Computed properties of TiGaSi (Cmcm)

The starting structure is a calculated one from the Alexandria database (agm005683885).

The geometry is from r2SCAN (500 eV cutoff) under symmetry constraints. Values from the hybrid HSE06 follow a separate relaxation.

Computing times, on virtual CPUs of a shared AMD EPYC server
Method | k-points | One run
r2SCAN | 12×12×11 | 93 s on 1 CPU
r2SCAN+SOC | 12×12×11 | 1.8 min on 2 CPUs
HSE06 | 10×10×9 | 41 s on 8 CPUs
HSE12 | 10×10×9 | 54 s on 8 CPUs
PBEsol+DMFT (w2dynamics) | 10×10×10 | not given
One run is the wall time to compute the 6-atom cell from scratch, at fixed geometry with those k-points, plus any analysis of its bands, orbitals and charges, which differs between methods. DMFT's k-points and times are for primitive cells, which can have fewer atoms, and one run covers its bands and all the iterations of its loop.

The plasma energy is the unscreened one, from the bands' slopes on the Fermi surface, which was sampled on a fine grid of its own, and not on the k-mesh. It is not the plasmon's energy, which is shifted by transitions between bands. Among metals that have been measured, Drude fits to optical data mostly come within 10% of such values for simple and noble metals. They are up to about 40% lower for transition metals and their compounds, and lower still for strongly correlated ones. The mean over directions is a root mean square. The resistivity is only the part that phonons cause in a perfect, ordered crystal, by the Boltzmann equation with harmonic phonons and no thermal expansion. In tests, half of 74 compounds measured 1.1 to 2 times r2SCAN's value, or 1.2 to 2.1 times PBEsol's, in part from their defects. A quarter measured more, carbides often several times as much, and a few about a third less than was computed. The mean over directions is the inverse of the mean conductivity, and is near a polycrystal's value. HSE06 tends to make a metal's bands too wide and its moments too large, so a GGA is often nearer to measurement.

Property | Method and value
Formation energy (eV/atom) | r2SCAN gives −0.516, HSE06 gives −0.536
Volume per atom (Å³) | r2SCAN gives 14.95, HSE06 gives 14.85
Resistivity from phonons at 300 K (mean over directions), in μΩ cm | r2SCAN gives 20.4
Drude plasma energy (mean over directions), in eV | r2SCAN gives 4.50

It has no band gap in r2SCAN, and the states at the Fermi level are mainly Ti d. It has none in HSE06 or HSE12 either. Dynamical mean-field theory (PBEsol+DMFT in w2dynamics; U = 3.7 eV and J = 0.57 eV on Ti d) describes the paramagnet at 600 K. Such results depend on U and J. The paramagnet is a Fermi liquid. It has a mass enhancement of 1.1 and no large unscreened d moment.

At 0 K, r2SCAN finds no imaginary vibration in a supercell of 384 atoms.

The crystal is orthorhombic (Cmcm). Its primitive cell in extended XYZ format, in Å:
6
Lattice="1.8228 -6.8012 0 1.8228 6.8012 0 0 0 3.6171" pbc="T T T"
Si 1.823 -0.838 0.904
Si 1.823 0.838 2.713
Ti 1.823 -5.554 0.904
Ti 1.823 5.554 2.713
Ga 1.823 3.443 0.904
Ga 1.823 -3.443 2.713